Crystal record: CdHg2Zn3Se3S3 (Cm)

This crystal was built from CdHg2Zn3Se6 (Cm; itself made from HgZnSe2 by substitution) by making a 1 + 1 superlattice of Se and S (001) planes ({0001} on the underlying hexagonal axes).

Structure relaxed by r2SCAN in the program VASP. Also run on that structure: the hybrid PBE0@PBE (GPAW). Relaxed separately: PBE (VASP).

Computing times, on virtual CPUs of a shared server
Method | k-points | One run
r2SCAN (VASP) | 4×4×4 | not given
r2SCAN (GPAW) | 4×4×4 | 15 min on 8 CPUs
PBE (VASP) | 4×4×4 | not given
mBJ (VASP) | 4×4×4 | not given
PBE0@PBE (GPAW) | 3×3×2 | 7.1 min on 4 CPUs
One run is the wall time to compute the 12-atom cell from scratch, at fixed geometry with those k-points, plus any analysis of its bands, orbitals and charges, which differs between methods.

Spin-orbit coupling is left out of the properties listed below, though the crystal holds Hg. The formation energy's elemental references include the S8 molecule.

The crystal is monoclinic, Cm (No. 8), with a = 7.014 Å, b = 12.145 Å, c = 7.196 Å, β = 109.0°. Its sites are Zn 4b (0.171, 0.3337, 0.511), 2a (0.173, 0, 0.511); S 4b (0.036, 0.1667, 0.606), 2a (0.538, 0, 0.611); Se 4b (0.051, 0.3343, 0.153), 2a (0.049, 0, 0.153); Cd 2a (0.661, 0, 0.983); Hg 4b (0.157, 0.1669, 0.977).

At 0 K, the machine-learned potential MACE-MPA-0 finds no imaginary vibration at the zone centre.

Property | r2SCAN | PBE0@PBE | PBE
Band gap (eV) | 0.51 | 1.61 | 0.04
Formation energy (eV/atom) | −0.597 | n/a | −0.478
Volume per atom (Å³) | 24.15 | n/a | 25.02
Harmonic-mean electron mass (m_e) | 0.081 | n/a | n/a
Harmonic-mean hole mass (m_e) | 0.19 | n/a | n/a

In r2SCAN the gap is direct; the valence edge is mainly Se p; the conduction edge is mainly Zn s, Hg s and S s. mBJ in the program VASP disagrees on the harmonic-mean hole mass, giving 0.40 m_e.